NbCuIn2 (P4/mmm)

The starting structure is a calculated one from the Alexandria database (agm001203588).

How was it computed?
Our DFT code relaxed the cell in r2SCAN, with our DFT code's soft PAW datasets, plane waves to 500 eV, Gaussian smearing of 0.1 eV. A copy was also relaxed with the hybrid HSE06 (our DFT code).

Computing times, on virtual CPUs of a shared AMD EPYC server
Method | k-points | One run
r2SCAN (our DFT code) | 9×9×9 | 29 s on 1 CPU
OFR2 (VASP) | 9×9×9 | not given
r2SCAN+SOC (our DFT code) | 9×9×9 | 42 s on 1 CPU
HSE06 (our DFT code) | 7×7×7 | 41 s on 2 CPUs
PBEsol+DMFT (w2dynamics) | 14×12×12 | not given
One run is the wall time to compute the 4-atom cell from scratch, at fixed geometry with those k-points, plus any analysis of its bands, orbitals and charges, which differs between methods. DMFT's k-points and times are for primitive cells, which can have fewer atoms, and one run covers its bands and all the iterations of its loop.

The plasma energy is the unscreened one, from the bands' slopes on the Fermi surface, which was sampled on a fine grid of its own, and not on the k-mesh. It is not the plasmon's energy, which is shifted by transitions between bands. Among metals that have been measured, Drude fits to optical data mostly come within 10% of such values for simple and noble metals. They are up to about 40% lower for transition metals and their compounds, and lower still for strongly correlated ones. The mean over directions is a root mean square. The resistivity is only the part that phonons cause in a perfect, ordered crystal, by the Boltzmann equation with harmonic phonons and no thermal expansion. In tests, half of 74 compounds measured 1.1 to 2 times r2SCAN's value, or 1.2 to 2.1 times PBEsol's, in part from their defects. A quarter measured more, carbides often several times as much, and a few about a third less than was computed. The mean over directions is the inverse of the mean conductivity, and is near a polycrystal's value. HSE06 tends to make a metal's bands too wide and its moments too large, so a GGA is often nearer to measurement.

Where are the atoms?
data_NbCuIn2
_symmetry_space_group_name_H-M 'P4/mmm'
_symmetry_Int_Tables_number 123
_cell_length_a 4.236
_cell_length_b 4.236
_cell_length_c 4.009
_cell_angle_alpha 90
_cell_angle_beta 90
_cell_angle_gamma 90
loop_
_atom_site_label
_atom_site_fract_x
_atom_site_fract_y
_atom_site_fract_z
Cu1 0.5 0.5 0
Nb1 0 0 0
In1 0 0.5 0.5

What does the calculation predict?
Property | r2SCAN | HSE06
Formation energy (eV/atom) | −0.024 | −0.050
Volume per atom (Å³) | 17.98 | 18.04
Resistivity from phonons at 300 K (mean over directions), in μΩ cm | 9.6 | n/a
Drude plasma energy (mean over directions), in eV | 4.28 | n/a

It has no band gap in r2SCAN, and the states at the Fermi level are mainly Nb d. It has none in HSE06 either. Dynamical mean-field theory (PBEsol+DMFT in w2dynamics; U = 3 eV and J = 0.48 eV on Nb d) describes the paramagnet at 600 K. Such results depend on U and J. The paramagnet is a Fermi liquid. It has a mass enhancement of 1.1 and no large unscreened d moment.

What is known of its stability?
At 0 K, r2SCAN finds no imaginary vibration in a supercell of 108 atoms.